Relaxed structures: Cs2KScCl6

In Cs2KScCl6, every Sc atom was replaced by Al, Y, La or Lu. Each began in the structure of Cs2KScCl6, and the atoms and the lattice relaxed within its symmetry.

Cs2KScCl6 (Fm-3m), relaxed in r2SCAN (our DFT code):
{"group": "Fm-3m", "cell": {"a": 10.918}, "sites": [["Cl", "24e", 0, 0, 0.2722], ["Cs", "8c", 0.25, 0.25, 0.25], ["K", "4a", 0, 0, 0], ["Sc", "4b", 0, 0, 0.5]]}

Cs2KScCl6 (Fm-3m), relaxed in TPSS (VASP):
{"group": "Fm-3m", "cell": {"a": 11.106}, "sites": [["Cl", "24e", 0, 0, 0.2747], ["Cs", "8c", 0.25, 0.25, 0.25], ["K", "4a", 0, 0, 0], ["Sc", "4b", 0, 0, 0.5]]}

Cs2KScCl6 (Fm-3m), relaxed in optB88-vdW (CP2K):
{"group": "Fm-3m", "cell": {"a": 10.83}, "sites": [["Cl", "24e", 0, 0, 0.2709], ["Cs", "8c", 0.25, 0.25, 0.25], ["K", "4a", 0, 0, 0], ["Sc", "4b", 0, 0, 0.5]]}

Cs2KAlCl6 (Fm-3m), relaxed in TPSS (VASP):
{"group": "Fm-3m", "cell": {"a": 10.826}, "sites": [["Al", "4b", 0, 0, 0.5], ["Cl", "24e", 0, 0, 0.283], ["Cs", "8c", 0.25, 0.25, 0.25], ["K", "4a", 0, 0, 0]]}

Cs2KAlCl6 (Fm-3m), relaxed in optB88-vdW (CP2K):
{"group": "Fm-3m", "cell": {"a": 10.584}, "sites": [["Al", "4b", 0, 0, 0.5], ["Cl", "24e", 0, 0, 0.2784], ["Cs", "8c", 0.25, 0.25, 0.25], ["K", "4a", 0, 0, 0]]}

Cs2KYCl6 (Fm-3m), unstable to distortion according to a learned potential, relaxed in r2SCAN (our DFT code):
{"group": "Fm-3m", "cell": {"a": 11.188}, "sites": [["Cl", "24e", 0, 0, 0.2654], ["Cs", "8c", 0.25, 0.25, 0.25], ["K", "4a", 0, 0, 0], ["Y", "4b", 0, 0, 0.5]]}

Cs2KYCl6 (Fm-3m), unstable to distortion according to a learned potential, relaxed in TPSS (VASP):
{"group": "Fm-3m", "cell": {"a": 11.394}, "sites": [["Cl", "24e", 0, 0, 0.2683], ["Cs", "8c", 0.25, 0.25, 0.25], ["K", "4a", 0, 0, 0], ["Y", "4b", 0, 0, 0.5]]}

Cs2KYCl6 (Fm-3m), unstable to distortion according to a learned potential, relaxed in optB88-vdW (CP2K):
{"group": "Fm-3m", "cell": {"a": 11.089}, "sites": [["Cl", "24e", 0, 0, 0.2642], ["Cs", "8c", 0.25, 0.25, 0.25], ["K", "4a", 0, 0, 0], ["Y", "4b", 0, 0, 0.5]]}

Cs2KLaCl6 (Fm-3m), unstable to distortion according to a learned potential, relaxed in r2SCAN (our DFT code):
{"group": "Fm-3m", "cell": {"a": 11.48}, "sites": [["Cl", "24e", 0, 0, 0.2589], ["Cs", "8c", 0.25, 0.25, 0.25], ["K", "4a", 0, 0, 0], ["La", "4b", 0, 0, 0.5]]}

Cs2KLaCl6 (Fm-3m), unstable to distortion according to a learned potential, relaxed in PBEsol (our DFT code):
{"group": "Fm-3m", "cell": {"a": 11.37}, "sites": [["Cl", "24e", 0, 0, 0.2591], ["Cs", "8c", 0.25, 0.25, 0.25], ["K", "4a", 0, 0, 0], ["La", "4b", 0, 0, 0.5]]}

Cs2KLaCl6 (Fm-3m), unstable to distortion according to a learned potential, relaxed in TPSS (VASP):
{"group": "Fm-3m", "cell": {"a": 11.686}, "sites": [["Cl", "24e", 0, 0, 0.262], ["Cs", "8c", 0.25, 0.25, 0.25], ["K", "4a", 0, 0, 0], ["La", "4b", 0, 0, 0.5]]}

Cs2KLaCl6 (Fm-3m), unstable to distortion according to a learned potential, relaxed in optB88-vdW (CP2K):
{"group": "Fm-3m", "cell": {"a": 11.397}, "sites": [["Cl", "24e", 0, 0, 0.2573], ["Cs", "8c", 0.25, 0.25, 0.25], ["K", "4a", 0, 0, 0], ["La", "4b", 0, 0, 0.5]]}

Cs2KLuCl6 (Fm-3m), unstable to distortion according to a learned potential, relaxed in r2SCAN (our DFT code):
{"group": "Fm-3m", "cell": {"a": 11.087}, "sites": [["Cl", "24e", 0, 0, 0.2678], ["Cs", "8c", 0.25, 0.25, 0.25], ["K", "4a", 0, 0, 0], ["Lu", "4b", 0, 0, 0.5]]}

Cs2KLuCl6 (Fm-3m), unstable to distortion according to a learned potential, relaxed in TPSS (VASP) (doubtful: the result may have an error that comes from the set-up or the analysis):
{"group": "Fm-3m", "cell": {"a": 11.048}, "sites": [["Cl", "24e", 0, 0, 0.2677], ["Cs", "8c", 0.25, 0.25, 0.25], ["K", "4a", 0, 0, 0], ["Lu", "4b", 0, 0, 0.5]]}

Cs2KLuCl6 (Fm-3m), unstable to distortion according to a learned potential, relaxed in optB88-vdW (CP2K):
{"group": "Fm-3m", "cell": {"a": 11.021}, "sites": [["Cl", "24e", 0, 0, 0.2665], ["Cs", "8c", 0.25, 0.25, 0.25], ["K", "4a", 0, 0, 0], ["Lu", "4b", 0, 0, 0.5]]}

Cs2KYCl6 (Fm-3m), held on the lattice of Cs2KScCl6, relaxed in r2SCAN (our DFT code):
{"group": "Fm-3m", "cell": {"a": 10.918}, "sites": [["Cl", "24e", 0, 0, 0.2624], ["Cs", "8c", 0.25, 0.25, 0.25], ["K", "4a", 0, 0, 0], ["Y", "4b", 0, 0, 0.5]]}

Cs2KYCl6 (Fm-3m), held on the lattice of Cs2KScCl6, relaxed in PBEsol (our DFT code):
{"group": "Fm-3m", "cell": {"a": 10.814}, "sites": [["Cl", "24e", 0, 0, 0.2622], ["Cs", "8c", 0.25, 0.25, 0.25], ["K", "4a", 0, 0, 0], ["Y", "4b", 0, 0, 0.5]]}

Cs2KYCl6 (Fm-3m), held on the lattice of Cs2KScCl6, relaxed in TPSS (VASP):
{"group": "Fm-3m", "cell": {"a": 11.108}, "sites": [["Cl", "24e", 0, 0, 0.2648], ["Cs", "8c", 0.25, 0.25, 0.25], ["K", "4a", 0, 0, 0], ["Y", "4b", 0, 0, 0.5]]}

Cs2KYCl6 (Fm-3m), held on the lattice of Cs2KScCl6, relaxed in optB88-vdW (CP2K):
{"group": "Fm-3m", "cell": {"a": 10.83}, "sites": [["Cl", "24e", 0, 0, 0.2615], ["Cs", "8c", 0.25, 0.25, 0.25], ["K", "4a", 0, 0, 0], ["Y", "4b", 0, 0, 0.5]]}
